Relaxed structures from a DFT study of C on O's site in HfO2 (P21/c)

They can include metastable forms and reference structures, such as a clean host or a free molecule. Learned potentials proposed many of the starting structures, and made any amorphous part.

A periodic cell (CHf48O95, charge +2), relaxed in r2SCAN:
144
Lattice="-4.249 10.3634 -5.2171 -4.249 -10.3634 -5.2171 -6.8419 0 10.4537" pbc="T T T"
Hf -7.633 0.149 -9.037
O -9.001 1.309 -7.928
O -8.685 -1.356 -7.741
O -6.83 -4.161 -7.042
Hf -10.244 -0.207 -6.714
Hf -8.192 -2.846 -6.305
C -7.182 0.203 -6.268
Hf -8.094 2.344 -6.222
O -6.303 3.365 -6.067
O -6.72 -0.991 -6
O -4.498 -9.112 -5.352
O -4.532 -3.9 -5.315
O -9.711 1.285 -5.275
O -4.44 1.272 -5.341
O -4.498 6.446 -5.33
O -9.187 -1.299 -5.076
O -9.107 3.878 -5.089
O -7.26 -3.398 -4.503
O -7.258 1.684 -4.399
O -7.307 6.904 -4.388
Hf -5.565 -7.54 -4.125
Hf -10.741 -2.364 -4.099
Hf -5.55 2.817 -4.132
Hf -5.607 7.983 -4.14
Hf -5.54 -2.423 -4
Hf -3.348 -4.984 -3.672
Hf -8.453 -4.948 -3.69
Hf -8.491 0.187 -3.69
Hf -3.356 0.239 -3.688
Hf -8.488 5.385 -3.675
Hf -3.357 5.428 -3.694
O -6.744 -6.032 -3.413
O -11.894 -0.867 -3.384
O -6.767 -0.917 -3.374
O -6.761 4.29 -3.426
O -10.027 -3.838 -2.724
O -4.921 -3.842 -2.686
O -10.044 1.331 -2.699
O -4.925 1.34 -2.732
O -4.959 6.508 -2.711
O -4.469 -6.532 -2.47
O -9.57 -1.324 -2.476
O -4.431 -1.335 -2.476
O -9.563 3.847 -2.48
O -4.434 3.861 -2.487
O -7.698 -4.265 -1.836
O -2.63 -4.34 -1.774
O -12.859 0.879 -1.772
O -7.727 0.873 -1.813
O -2.618 0.886 -1.821
O -7.737 6.039 -1.8
Hf -6.023 -5.416 -1.5
Hf -11.132 -0.2 -1.503
Hf -6.017 -0.207 -1.506
Hf -6.039 4.933 -1.527
Hf -8.897 -2.791 -1.072
Hf -8.906 2.371 -1.08
Hf -3.785 2.388 -1.072
Hf -8.909 7.558 -1.081
Hf -3.788 -2.812 -1.048
O -7.206 -6.875 -0.772
O -12.326 -1.686 -0.763
O -7.186 -1.704 -0.776
O -2.081 -1.721 -0.801
O -7.185 3.449 -0.796
O -2.081 3.501 -0.783
O -7.193 8.649 -0.805
O -5.359 -3.953 -0.091
O -10.478 -3.899 -0.104
O -10.468 1.266 -0.096
O -5.338 1.263 -0.105
O -10.489 6.445 -0.1
O -5.375 6.421 -0.117
O -9.987 -6.418 0.134
O -4.868 -1.26 0.133
O -9.992 -1.243 0.126
O -9.991 3.929 0.127
O -4.869 3.934 0.125
O -8.191 -8.631 0.83
O -8.157 -3.461 0.811
O -13.274 -3.448 0.803
O -8.137 1.72 0.804
O -3.014 1.721 0.811
O -8.177 6.899 0.806
O -13.284 1.701 0.887
Hf -6.473 -7.565 1.122
Hf -11.557 -2.369 1.089
Hf -6.437 -2.374 1.102
Hf -11.558 2.821 1.092
Hf -6.427 2.819 1.1
Hf -9.335 -4.954 1.538
Hf -9.285 0.224 1.505
Hf -4.211 0.224 1.54
Hf -9.338 5.394 1.535
O -7.633 -6.042 1.836
O -7.603 -0.865 1.82
O -2.482 -0.848 1.814
O -12.728 4.322 1.82
O -7.616 4.308 1.821
O -12.746 -0.852 1.908
O -10.907 -3.834 2.515
O -5.797 -3.847 2.512
O -10.894 1.344 2.497
O -5.78 1.346 2.511
O -10.912 6.504 2.511
O -10.37 -1.346 2.72
O -5.302 -1.326 2.74
O -10.42 3.847 2.739
O -5.284 3.872 2.73
O -10.436 -6.505 2.755
O -8.601 -4.316 3.441
O -8.604 0.875 3.426
O -3.446 0.901 3.418
O -8.578 6.069 3.413
Hf -12.001 -5.371 3.717
Hf -6.876 -5.396 3.713
Hf -6.873 -0.212 3.716
Hf -11.768 -0.136 3.658
Hf -11.996 4.952 3.717
Hf -6.856 4.986 3.698
Hf -9.777 -7.976 4.147
Hf -4.659 2.381 4.149
Hf -9.767 7.543 4.128
Hf -9.756 -2.833 4.154
Hf -9.717 2.42 4.155
O -8.061 -6.907 4.443
O -8.076 -1.707 4.438
O -8.037 3.494 4.443
O -6.237 1.269 5.114
O -11.006 -1.285 5.308
O -5.753 -1.251 5.343
O -10.864 9.105 5.314
O -10.85 -6.429 5.364
O -10.856 3.946 5.352
O -9.052 -3.456 6.052
O -9.018 1.744 6.052
Hf -7.308 -2.381 6.314
Hf -7.301 2.83 6.334
Hf -5.107 0.224 6.757
O -8.512 -0.875 7.026
O -8.5 4.335 7.062
O -6.664 1.343 7.725
O -6.193 -1.34 7.943
Hf -7.758 -0.217 8.895

A periodic cell (CHf48O95, charge +4), relaxed in r2SCAN:
144
Lattice="-4.249 10.3634 -5.2171 -4.249 -10.3634 -5.2171 -6.8419 0 10.4537" pbc="T T T"
Hf -7.707 0.029 -8.927
O -9.053 1.286 -7.833
O -8.665 -1.333 -7.719
C -6.328 1.774 -7.477
O -6.882 -4.287 -7.045
O -6.218 2.871 -6.766
Hf -10.317 -0.25 -6.73
Hf -8.042 -2.804 -6.281
Hf -8.372 2.434 -6.178
O -6.27 -6.901 -6.006
O -6.362 -1.598 -6.016
O -4.462 6.446 -5.36
O -4.501 -3.921 -5.337
O -9.717 1.238 -5.274
O -4.499 1.221 -5.313
O -4.25 3.902 -5.189
O -9.132 -1.248 -5.103
O -7.272 1.684 -4.606
O -7.278 -3.451 -4.434
O -7.323 6.896 -4.41
Hf -5.63 7.937 -4.161
Hf -5.561 -7.521 -4.126
Hf -5.573 -2.364 -4.121
Hf -10.695 -2.35 -4.112
Hf -5.538 2.707 -4.058
Hf -3.33 -4.965 -3.708
Hf -8.485 -4.949 -3.706
Hf -8.476 0.191 -3.665
Hf -3.329 0.205 -3.676
Hf -8.484 5.395 -3.662
Hf -3.385 5.409 -3.716
O -6.768 4.24 -3.51
O -6.755 -6.033 -3.427
O -6.755 -0.87 -3.393
O -11.871 -0.84 -3.378
O -10.042 -3.819 -2.718
O -4.902 -3.829 -2.717
O -10.034 1.345 -2.689
O -4.9 1.336 -2.698
O -4.943 6.512 -2.742
O -4.485 -6.517 -2.479
O -9.548 -1.297 -2.482
O -4.436 -1.323 -2.492
O -4.433 3.836 -2.511
O -9.587 3.859 -2.48
O -7.673 0.933 -1.863
O -7.741 -4.273 -1.818
O -2.586 0.873 -1.789
O -7.719 6.042 -1.821
O -2.652 -4.479 -1.719
O -12.879 0.894 -1.697
Hf -6.067 -5.347 -1.539
Hf -11.135 -0.17 -1.494
Hf -5.998 -0.226 -1.506
Hf -5.997 4.967 -1.537
Hf -8.91 -2.769 -1.072
Hf -3.808 -2.824 -1.087
Hf -8.87 2.39 -1.1
Hf -3.755 2.383 -1.057
Hf -8.914 7.558 -1.087
O -2.06 -1.775 -0.857
O -7.174 -6.898 -0.776
O -12.307 -1.675 -0.755
O -7.194 -1.689 -0.781
O -7.162 3.472 -0.819
O -7.193 8.63 -0.799
O -12.311 3.384 -0.718
O -10.487 -3.878 -0.101
O -5.372 -3.943 -0.1
O -10.48 1.311 -0.077
O -5.313 1.255 -0.101
O -5.353 6.436 -0.122
O -10.472 6.458 -0.09
O -4.904 -6.453 0.144
O -9.996 -6.401 0.111
O -4.856 -1.275 0.111
O -9.991 -1.218 0.133
O -4.85 3.927 0.106
O -9.933 3.974 0.104
O -8.159 -3.455 0.814
O -13.282 -3.425 0.837
O -8.14 1.727 0.788
O -2.972 1.702 0.814
O -8.148 6.932 0.803
O -8.213 -8.615 0.858
Hf -11.553 -2.363 1.094
Hf -6.438 -2.372 1.098
Hf -6.419 2.815 1.084
Hf -11.371 2.912 1.098
Hf -6.535 -7.549 1.167
Hf -9.352 -4.925 1.522
Hf -9.288 0.23 1.53
Hf -4.216 0.218 1.521
Hf -9.262 5.438 1.525
O -13.282 1.895 1.669
O -12.588 4.487 1.683
O -7.603 -0.864 1.82
O -2.474 -0.867 1.796
O -7.585 4.33 1.802
O -7.674 -6.055 1.87
O -12.754 -0.785 1.864
O -5.812 -3.856 2.523
O -10.907 -3.829 2.505
O -5.775 1.343 2.497
O -10.856 1.361 2.531
O -10.888 6.531 2.524
O -10.457 -6.488 2.702
O -10.419 -1.332 2.748
O -5.288 -1.333 2.723
O -10.349 3.866 2.713
O -5.288 3.862 2.726
O -10.412 9.037 2.742
O -8.581 0.874 3.435
O -3.473 0.882 3.422
O -8.569 6.082 3.417
O -8.618 -4.334 3.463
Hf -11.904 5.078 3.591
Hf -6.893 -5.38 3.724
Hf -12.017 -5.348 3.69
Hf -11.867 -0.27 3.744
Hf -6.853 -0.206 3.707
Hf -6.85 4.987 3.699
Hf -9.823 -7.888 4.029
Hf -4.664 2.39 4.138
Hf -9.726 7.572 4.148
Hf -9.745 -2.814 4.17
Hf -9.741 2.371 4.152
O -8.037 -1.72 4.427
O -8.073 3.498 4.421
O -6.237 1.28 5.11
O -11.12 -9.09 5.186
O -5.727 -1.236 5.343
O -10.892 9.095 5.335
O -10.799 -6.441 5.355
O -10.834 -1.267 5.351
O -9.059 1.762 6.045
O -9.059 -3.392 6.096
Hf -7.296 -2.356 6.299
Hf -7.326 2.832 6.287
Hf -5.104 0.212 6.769
O -8.444 -0.828 7.032
O -8.522 4.331 7.019
O -6.673 1.363 7.724
Hf -7.734 -0.22 8.912

A periodic cell (CHf48O95, charge -1, atomic moments summing to 0.6 μB), relaxed in r2SCAN:
144
Lattice="-4.249 10.3634 -5.2171 -4.249 -10.3634 -5.2171 -6.8419 0 10.4537" pbc="T T T"
Hf -7.545 0.24 -8.877
O -8.686 -1.34 -7.714
O -6.869 -4.335 -7.014
C -6.927 0.782 -6.86
Hf -10.23 -0.192 -6.749
Hf -8.019 -2.8 -6.307
Hf -8.095 2.404 -6.275
O -6.252 -1.811 -6.057
O -6.324 3.454 -6.017
O -4.485 -9.092 -5.339
O -4.477 -3.937 -5.329
O -9.645 1.271 -5.304
O -4.451 1.256 -5.308
O -4.49 6.432 -5.334
O -9.105 -1.246 -5.107
O -7.297 -3.445 -4.397
O -7.296 6.926 -4.407
O -7.397 1.882 -4.248
Hf -5.581 -7.553 -4.131
Hf -10.677 -2.358 -4.135
Hf -5.566 -2.372 -4.136
Hf -5.599 2.809 -4.128
Hf -5.564 8.004 -4.134
Hf -8.47 -4.958 -3.693
Hf -3.351 -4.967 -3.691
Hf -8.449 0.246 -3.705
Hf -3.345 0.222 -3.688
Hf -8.464 5.422 -3.684
Hf -3.353 5.397 -3.697
O -6.76 -6.042 -3.413
O -11.852 -0.856 -3.411
O -6.726 -0.833 -3.446
O -6.721 4.377 -3.424
O -5.036 -9.01 -2.741
O -10.037 -3.839 -2.723
O -4.92 -3.837 -2.726
O -10.039 1.342 -2.704
O -4.924 1.338 -2.719
O -4.913 6.524 -2.724
O -4.45 -6.491 -2.5
O -9.543 -1.329 -2.5
O -4.435 -1.329 -2.486
O -4.442 3.845 -2.494
O -9.548 3.856 -2.469
O -7.731 -4.308 -1.798
O -2.61 -4.311 -1.797
O -7.743 0.836 -1.767
O -12.834 0.867 -1.781
O -2.606 0.872 -1.799
O -7.726 6.06 -1.783
Hf -6.014 -5.383 -1.518
Hf -11.11 -0.214 -1.517
Hf -6.005 -0.21 -1.522
Hf -6.002 4.978 -1.525
Hf -8.897 -2.798 -1.087
Hf -3.782 -2.799 -1.083
Hf -8.893 2.371 -1.078
Hf -3.788 2.375 -1.087
Hf -8.889 7.57 -1.069
O -7.185 -6.897 -0.8
O -12.274 -1.74 -0.815
O -7.17 -1.729 -0.815
O -2.071 -1.71 -0.808
O -7.174 3.458 -0.814
O -2.071 3.46 -0.814
O -7.173 8.654 -0.801
O -10.453 -3.929 -0.114
O -5.356 -3.894 -0.12
O -10.464 1.259 -0.098
O -5.363 1.261 -0.116
O -10.459 6.442 -0.1
O -5.348 6.447 -0.116
O -9.978 -6.433 0.128
O -9.967 -1.25 0.103
O -4.871 -1.242 0.121
O -9.976 3.93 0.137
O -4.871 3.934 0.116
O -4.927 -6.373 0.153
O -8.166 -8.624 0.826
O -13.261 -3.466 0.822
O -8.154 -3.453 0.813
O -13.253 1.739 0.828
O -8.156 1.732 0.82
O -3.064 1.736 0.805
O -8.151 6.915 0.822
Hf -6.44 -7.544 1.106
Hf -11.53 -2.381 1.089
Hf -6.434 -2.368 1.087
Hf -11.538 2.812 1.109
Hf -6.435 2.811 1.086
Hf -9.326 -4.961 1.537
Hf -9.327 0.211 1.535
Hf -4.214 0.223 1.532
Hf -9.326 5.407 1.54
O -7.615 -6.044 1.825
O -12.668 -0.873 1.769
O -7.595 -0.854 1.8
O -2.504 -0.866 1.804
O -12.718 4.317 1.823
O -7.607 4.319 1.807
O -10.901 -3.866 2.507
O -5.786 -3.837 2.502
O -10.884 1.331 2.516
O -5.788 1.342 2.498
O -10.894 6.521 2.513
O -10.408 -6.52 2.742
O -10.339 -1.381 2.699
O -5.299 -1.331 2.734
O -10.41 3.847 2.746
O -5.302 3.851 2.731
O -10.405 9.034 2.74
O -8.581 -4.311 3.429
O -8.581 0.865 3.43
O -3.488 0.862 3.43
O -8.588 6.045 3.431
Hf -11.982 -5.402 3.711
Hf -6.863 -5.395 3.713
Hf -11.946 -0.24 3.722
Hf -6.865 -0.214 3.704
Hf -11.987 4.956 3.72
Hf -6.867 4.967 3.702
Hf -9.754 -2.812 4.147
Hf -4.644 2.376 4.14
Hf -9.759 -7.988 4.155
Hf -9.758 2.37 4.159
Hf -9.762 7.563 4.156
O -8.035 -6.899 4.431
O -8.031 -1.725 4.425
O -8.036 3.459 4.424
O -6.214 1.258 5.111
O -10.841 -6.438 5.349
O -5.727 -1.25 5.349
O -10.85 9.091 5.342
O -10.816 -1.272 5.371
O -10.842 3.927 5.35
O -9.008 -3.462 6.045
O -8.995 1.719 6.045
Hf -7.298 -2.369 6.321
Hf -7.291 2.811 6.318
Hf -5.075 0.222 6.755
O -8.466 -0.864 7.042
O -8.473 4.31 7.034
O -6.64 1.337 7.725
Hf -7.72 -0.212 8.941

A periodic cell (CHf48O95, charge +1, atomic moments summing to 0.7 μB), relaxed in r2SCAN:
144
Lattice="-4.249 10.3634 -5.2171 -4.249 -10.3634 -5.2171 -6.8419 0 10.4537" pbc="T T T"
Hf -7.604 0.153 -8.95
O -9.095 1.332 -7.945
O -8.744 -1.397 -7.771
O -6.828 -4.178 -7.041
Hf -10.23 -0.197 -6.732
C -7.171 0.212 -6.494
Hf -8.153 -2.813 -6.323
Hf -8.062 2.3 -6.225
O -6.73 -1.067 -6.098
O -6.289 3.348 -6.071
O -4.497 -9.105 -5.339
O -4.533 -3.894 -5.326
O -9.701 1.281 -5.282
O -4.454 1.27 -5.334
O -4.498 6.444 -5.334
O -9.179 -1.276 -5.09
O -7.254 -3.385 -4.493
O -7.317 6.914 -4.394
O -7.34 1.806 -4.298
Hf -5.563 -7.549 -4.121
Hf -10.725 -2.355 -4.115
Hf -5.574 2.817 -4.121
Hf -5.604 7.985 -4.144
Hf -5.54 -2.395 -4.026
Hf -3.355 -4.979 -3.677
Hf -8.445 -4.936 -3.698
Hf -8.469 0.209 -3.704
Hf -3.359 0.236 -3.689
Hf -8.482 5.389 -3.683
Hf -3.359 5.422 -3.697
O -6.737 -6.023 -3.422
O -11.884 -0.856 -3.396
O -6.746 -0.877 -3.396
O -6.734 4.344 -3.436
O -10.025 -3.836 -2.731
O -4.921 -3.831 -2.698
O -10.042 1.335 -2.701
O -4.926 1.341 -2.728
O -4.947 6.498 -2.72
O -4.452 -6.528 -2.479
O -9.559 -1.326 -2.489
O -4.428 -1.331 -2.48
O -9.557 3.85 -2.48
O -4.434 3.858 -2.486
O -7.697 -4.273 -1.834
O -2.632 -4.34 -1.772
O -7.741 0.846 -1.782
O -12.857 0.873 -1.765
O -2.619 0.884 -1.816
O -7.739 6.045 -1.794
Hf -6.009 -5.421 -1.506
Hf -11.122 -0.204 -1.512
Hf -6.016 -0.202 -1.505
Hf -6.028 4.956 -1.527
Hf -8.894 -2.795 -1.084
Hf -3.788 -2.806 -1.054
Hf -8.902 2.369 -1.082
Hf -3.785 2.391 -1.073
Hf -8.905 7.565 -1.079
O -7.204 -6.878 -0.783
O -12.299 -1.718 -0.799
O -7.175 -1.72 -0.794
O -2.074 -1.719 -0.812
O -7.178 3.448 -0.811
O -2.076 3.495 -0.797
O -7.193 8.655 -0.81
O -10.466 -3.914 -0.115
O -5.36 -3.942 -0.102
O -10.473 1.267 -0.095
O -5.347 1.27 -0.107
O -10.488 6.446 -0.102
O -5.361 6.442 -0.122
O -4.865 -6.465 0.122
O -9.989 -6.423 0.132
O -4.872 -1.252 0.127
O -9.979 -1.244 0.114
O -9.99 3.931 0.128
O -4.868 3.947 0.123
O -8.187 -8.622 0.831
O -13.271 -3.451 0.803
O -8.156 -3.457 0.811
O -8.146 1.733 0.812
O -3.034 1.738 0.812
O -8.174 6.909 0.81
O -13.295 1.723 0.903
Hf -6.456 -7.56 1.111
Hf -11.543 -2.377 1.075
Hf -6.437 -2.373 1.097
Hf -11.562 2.824 1.096
Hf -6.428 2.824 1.094
Hf -9.329 -4.959 1.535
Hf -9.297 0.225 1.506
Hf -4.214 0.228 1.54
Hf -9.338 5.403 1.533
O -7.624 -6.041 1.83
O -12.69 -0.854 1.821
O -7.605 -0.858 1.809
O -2.503 -0.848 1.799
O -12.726 4.334 1.818
O -7.615 4.317 1.81
O -10.901 -3.842 2.506
O -5.797 -3.845 2.507
O -10.899 1.348 2.503
O -5.79 1.351 2.509
O -10.914 6.512 2.511
O -10.365 -1.35 2.714
O -5.308 -1.325 2.739
O -10.421 3.849 2.739
O -5.285 3.871 2.726
O -10.428 -6.511 2.753
O -8.598 -4.316 3.44
O -8.604 0.873 3.427
O -3.458 0.893 3.421
O -8.586 6.057 3.416
Hf -11.996 -5.373 3.712
Hf -6.874 -5.398 3.712
Hf -6.873 -0.209 3.71
Hf -11.804 -0.146 3.658
Hf -11.996 4.95 3.721
Hf -6.859 4.982 3.691
Hf -9.761 -2.828 4.147
Hf -4.656 2.381 4.145
Hf -9.765 7.551 4.133
Hf -9.777 -7.984 4.161
Hf -9.732 2.413 4.157
O -8.059 -6.908 4.443
O -8.073 -1.707 4.434
O -8.038 3.485 4.436
O -6.236 1.268 5.116
O -10.985 -1.28 5.304
O -5.754 -1.247 5.348
O -10.851 9.107 5.333
O -10.852 -6.42 5.357
O -10.853 3.945 5.351
O -9.052 -3.45 6.051
O -9.02 1.74 6.051
Hf -7.311 -2.376 6.316
Hf -7.301 2.827 6.332
Hf -5.098 0.228 6.757
O -8.505 -0.867 7.028
O -8.494 4.332 7.055
O -6.661 1.343 7.729
O -6.191 -1.333 7.95
Hf -7.747 -0.206 8.918

A periodic cell (CHf48O95, charge +3, atomic moments summing to 0.7 μB), relaxed in r2SCAN:
144
Lattice="-4.249 10.3634 -5.2171 -4.249 -10.3634 -5.2171 -6.8419 0 10.4537" pbc="T T T"
Hf -7.708 0.08 -8.908
O -9.141 1.288 -7.875
O -8.669 -1.316 -7.706
C -6.387 1.72 -7.324
O -6.882 -4.299 -7.041
Hf -10.324 -0.253 -6.722
O -6.198 2.913 -6.594
Hf -8.039 -2.807 -6.287
Hf -8.315 2.4 -6.253
O -6.358 -1.611 -6.018
O -4.478 6.439 -5.357
O -4.502 -3.926 -5.342
O -9.701 1.228 -5.29
O -4.468 1.215 -5.315
O -9.136 -1.263 -5.099
O -7.296 1.671 -4.556
O -7.281 -3.456 -4.436
O -7.319 6.9 -4.414
Hf -5.621 7.949 -4.155
Hf -5.572 -7.531 -4.134
Hf -10.699 -2.367 -4.115
Hf -5.572 -2.365 -4.13
Hf -5.559 2.698 -4.115
Hf -8.483 -4.957 -3.711
Hf -3.337 -4.974 -3.709
Hf -8.478 0.194 -3.675
Hf -3.33 0.199 -3.683
Hf -8.478 5.387 -3.684
Hf -3.389 5.394 -3.718
O -6.753 4.254 -3.528
O -6.758 -6.042 -3.431
O -11.876 -0.855 -3.384
O -6.758 -0.88 -3.396
O -10.042 -3.836 -2.724
O -4.907 -3.838 -2.724
O -10.042 1.336 -2.697
O -4.912 1.332 -2.723
O -4.938 6.519 -2.742
O -4.483 -6.519 -2.501
O -9.559 -1.318 -2.481
O -4.436 -1.33 -2.496
O -9.579 3.845 -2.488
O -4.438 3.831 -2.517
O -7.741 -4.289 -1.818
O -7.696 0.901 -1.841
O -2.588 0.87 -1.796
O -7.719 6.028 -1.827
O -2.654 -4.462 -1.726
O -12.882 0.881 -1.707
Hf -6.055 -5.361 -1.538
Hf -11.135 -0.188 -1.498
Hf -6.007 -0.233 -1.512
Hf -5.998 4.954 -1.549
Hf -8.912 -2.784 -1.075
Hf -3.801 -2.825 -1.092
Hf -8.886 2.376 -1.094
Hf -3.769 2.377 -1.077
Hf -8.915 7.532 -1.089
O -7.178 -6.905 -0.787
O -2.061 -1.765 -0.849
O -12.313 -1.69 -0.758
O -7.194 -1.707 -0.784
O -7.168 3.46 -0.829
O -2.032 3.453 -0.803
O -7.2 8.615 -0.798
O -12.327 3.366 -0.703
O -10.488 -3.892 -0.104
O -5.368 -3.941 -0.109
O -10.486 1.286 -0.083
O -5.324 1.25 -0.116
O -10.477 6.435 -0.096
O -5.356 6.427 -0.128
O -4.885 -6.45 0.121
O -9.99 -6.412 0.108
O -4.861 -1.276 0.111
O -9.995 -1.235 0.132
O -9.955 3.944 0.109
O -4.855 3.92 0.1
O -8.197 -8.629 0.846
O -8.157 -3.465 0.814
O -13.292 -3.433 0.838
O -8.138 1.718 0.788
O -2.992 1.697 0.803
O -8.154 6.91 0.803
Hf -6.505 -7.556 1.137
Hf -11.566 -2.361 1.098
Hf -6.433 -2.385 1.096
Hf -6.423 2.808 1.077
Hf -11.421 2.863 1.14
Hf -9.348 -4.935 1.521
Hf -9.282 0.217 1.526
Hf -4.22 0.211 1.517
Hf -9.287 5.414 1.522
O -13.285 1.878 1.742
O -12.611 4.459 1.713
O -7.594 -0.88 1.821
O -2.487 -0.878 1.801
O -7.594 4.318 1.798
O -7.671 -6.076 1.866
O -12.764 -0.787 1.863
O -5.812 -3.874 2.515
O -10.909 -3.835 2.5
O -10.792 1.344 2.513
O -5.777 1.334 2.487
O -10.899 6.508 2.523
O -10.455 -6.495 2.696
O -5.283 -1.351 2.725
O -10.421 -1.336 2.741
O -10.36 3.852 2.715
O -5.292 3.852 2.719
O -10.416 9.025 2.745
O -8.554 0.861 3.438
O -3.489 0.866 3.422
O -8.576 6.069 3.417
O -8.618 -4.349 3.461
Hf -11.929 5.03 3.615
Hf -12.018 -5.358 3.689
Hf -6.897 -5.413 3.726
Hf -11.883 -0.245 3.727
Hf -6.846 -0.224 3.707
Hf -6.854 4.98 3.692
Hf -9.824 -7.896 4.023
Hf -9.732 2.355 4.141
Hf -4.664 2.382 4.135
Hf -9.742 7.556 4.149
Hf -9.751 -2.818 4.162
O -8.036 -1.735 4.425
O -8.062 3.484 4.413
O -6.225 1.265 5.107
O -11.128 -9.091 5.17
O -10.81 -6.443 5.341
O -5.728 -1.254 5.346
O -11.033 3.91 5.284
O -10.888 9.105 5.347
O -10.831 -1.272 5.35
O -9.038 1.741 6.038
O -9.055 -3.41 6.083
Hf -7.299 -2.372 6.305
Hf -7.323 2.823 6.281
Hf -5.098 0.207 6.763
O -8.448 -0.847 7.034
O -8.515 4.324 7.014
O -6.673 1.353 7.714
Hf -7.73 -0.225 8.913

A periodic cell (CHf24O47, charge +2), relaxed in r2SCAN:
72
Lattice="5.9776 -5.1817 -5.2301 5.9776 5.1817 -5.2301 3.3847 0 10.4407" pbc="T T T"
O 8.44 0.848 -7.027
Hf 10.13 -0.269 -6.746
Hf 7.28 -2.792 -6.273
Hf 7.298 2.371 -6.316
O 9.009 -1.771 -6.006
O 10.713 1.234 -5.308
O 6.224 -1.252 -5.106
O 11.336 -1.259 -5.132
O 6.209 3.941 -5.116
O 7.982 1.787 -4.357
O 8.011 -3.44 -4.284
Hf 9.784 -2.387 -4.123
Hf 9.683 2.856 -4.105
Hf 6.865 0.206 -3.696
Hf 11.993 0.2 -3.732
O 8.628 -0.808 -3.459
O 5.271 -3.877 -2.703
O 10.393 1.33 -2.717
O 5.314 1.356 -2.715
O 5.738 -1.317 -2.519
O 10.936 -1.329 -2.519
O 5.796 3.885 -2.491
O 12.742 0.9 -1.873
O 2.463 0.868 -1.761
C 8.029 -3.628 -1.669
O 7.586 0.756 -1.727
Hf 14.427 -0.224 -1.55
Hf 9.406 -0.131 -1.617
Hf 4.188 -0.155 -1.518
O 8.262 -2.365 -1.322
Hf 6.092 -2.778 -1.103
Hf 6.457 2.393 -1.086
O 3.048 -1.72 -0.784
O 8.156 3.535 -0.821
O 4.875 1.284 -0.115
O 10.002 1.27 -0.141
O 10.291 -1.264 0.061
O 5.321 -1.218 0.123
O 7.16 -3.491 0.652
O 12.308 1.692 0.788
O 7.201 1.751 0.788
Hf 8.922 -2.481 1.12
Hf 8.914 2.819 1.072
Hf 0.81 0.192 1.491
Hf 6.056 0.232 1.495
Hf 11.093 0.203 1.501
O 7.751 -0.917 1.691
O 12.803 -0.902 1.806
O 7.732 4.322 1.788
O 2.559 -0.792 1.888
O 9.532 -3.852 2.508
O 4.522 1.335 2.491
O 9.546 1.322 2.465
O 10.042 -1.373 2.715
O 4.953 -1.349 2.702
O 10.028 3.839 2.724
O 6.784 0.854 3.399
Hf 3.485 -0.238 3.715
Hf 8.492 -0.211 3.671
Hf 5.605 -2.807 4.139
Hf 5.601 2.357 4.128
O 7.311 -1.716 4.405
O 7.271 3.478 4.422
O 9.108 -3.932 5.114
O 9.115 1.251 5.086
O 4.062 1.224 5.158
O 4.538 -1.272 5.345
O 6.328 1.717 6.032
Hf 8.008 -2.357 6.286
Hf 8.027 2.796 6.307
Hf 5.157 0.202 6.766
O 6.848 -0.864 7.036

A periodic cell (CHf24O47, charge +4), relaxed in r2SCAN:
72
Lattice="5.9776 -5.1817 -5.2301 5.9776 5.1817 -5.2301 3.3847 0 10.4407" pbc="T T T"
O 8.527 0.913 -7.064
Hf 10.169 -0.27 -6.758
Hf 7.291 -2.803 -6.265
Hf 7.298 2.365 -6.331
O 9.004 -1.746 -6.016
O 10.859 1.268 -5.296
O 11.322 -1.283 -5.158
O 6.156 3.892 -5.166
O 6.222 -1.257 -5.103
O 7.996 1.743 -4.4
O 7.992 -3.483 -4.341
Hf 9.715 -2.405 -4.138
Hf 9.689 2.795 -4.14
Hf 11.96 0.118 -3.74
Hf 6.857 0.206 -3.705
O 8.594 -0.843 -3.434
O 5.478 -3.876 -2.67
O 5.27 1.343 -2.733
O 10.381 1.284 -2.732
O 10.928 -1.319 -2.551
O 5.734 -1.305 -2.528
O 5.791 3.855 -2.535
O 12.794 0.985 -2.013
O 2.476 0.861 -1.772
O 7.562 0.752 -1.738
Hf 14.418 -0.217 -1.596
Hf 9.372 -0.13 -1.608
Hf 4.181 -0.159 -1.517
Hf 6.166 -2.672 -1.119
O 8.242 -2.261 -1.081
Hf 6.422 2.369 -1.102
O 3.039 -1.711 -0.774
O 8.146 3.471 -0.849
C 8.35 -3.658 -0.729
O 4.859 1.253 -0.101
O 10.024 1.295 -0.149
O 5.357 -1.264 0.087
O 10.346 -1.231 0.085
O 7.454 -3.668 0.428
O 12.363 1.669 0.728
O 7.191 1.724 0.782
Hf 8.903 2.792 1.047
Hf 9.02 -2.286 1.26
Hf 0.806 0.109 1.393
Hf 6.013 0.255 1.501
Hf 11.147 0.256 1.506
O 7.698 -0.919 1.749
O 12.812 -0.908 1.814
O 7.707 4.277 1.777
O 2.545 -0.83 1.863
O 9.571 -3.828 2.495
O 4.43 1.311 2.505
O 9.563 1.328 2.469
O 4.942 -1.398 2.654
O 10.02 3.844 2.702
O 10.059 -1.304 2.76
O 6.752 0.889 3.375
Hf 3.452 -0.351 3.652
Hf 8.466 -0.173 3.702
Hf 5.627 -2.815 4.107
Hf 5.594 2.4 4.073
O 7.301 -1.683 4.422
O 7.222 3.507 4.402
O 3.73 1.331 5.028
O 9.085 -3.949 5.085
O 9.088 1.259 5.089
O 4.521 -1.205 5.295
O 6.161 1.716 5.965
Hf 8.041 -2.367 6.264
Hf 7.969 2.772 6.283
Hf 5.17 0.141 6.814
O 6.84 -0.9 7.049
